Relaxed structures: MgSn3O4

Hydrostatic pressure was applied to MgSn3O4. The atoms and the lattice relaxed at each pressure.

MgSn3O4 (P4mm), at 0.5 GPa, relaxed in rev-vdW-DF2 (VASP):
{"group": "P4mm", "cell": {"a": 3.865, "c": 9.36}, "sites": [["Mg", "1b", 0.5, 0.5, 0.9408], ["O", "2c", 0, 0.5, 0.4955], ["O", "2c", 0, 0.5, 0.9891], ["Sn", "1a", 0, 0, 0.1064], ["Sn", "1a", 0, 0, 0.6157], ["Sn", "1b", 0.5, 0.5, 0.368]]}

MgSn3O4 (P4mm), at 1 GPa, relaxed in rev-vdW-DF2 (VASP):
{"group": "P4mm", "cell": {"a": 3.861, "c": 9.19}, "sites": [["Mg", "1b", 0.5, 0.5, 0.9378], ["O", "2c", 0, 0.5, 0.4974], ["O", "2c", 0, 0.5, 0.9869], ["Sn", "1a", 0, 0, 0.1064], ["Sn", "1a", 0, 0, 0.6197], ["Sn", "1b", 0.5, 0.5, 0.3676]]}

MgSn3O4 (P4mm), at 1.5 GPa, relaxed in rev-vdW-DF2 (VASP):
{"group": "P4mm", "cell": {"a": 3.857, "c": 9.055}, "sites": [["Mg", "1b", 0.5, 0.5, 0.9355], ["O", "2c", 0, 0.5, 0.4987], ["O", "2c", 0, 0.5, 0.9852], ["Sn", "1a", 0, 0, 0.1065], ["Sn", "1a", 0, 0, 0.6228], ["Sn", "1b", 0.5, 0.5, 0.3672]]}
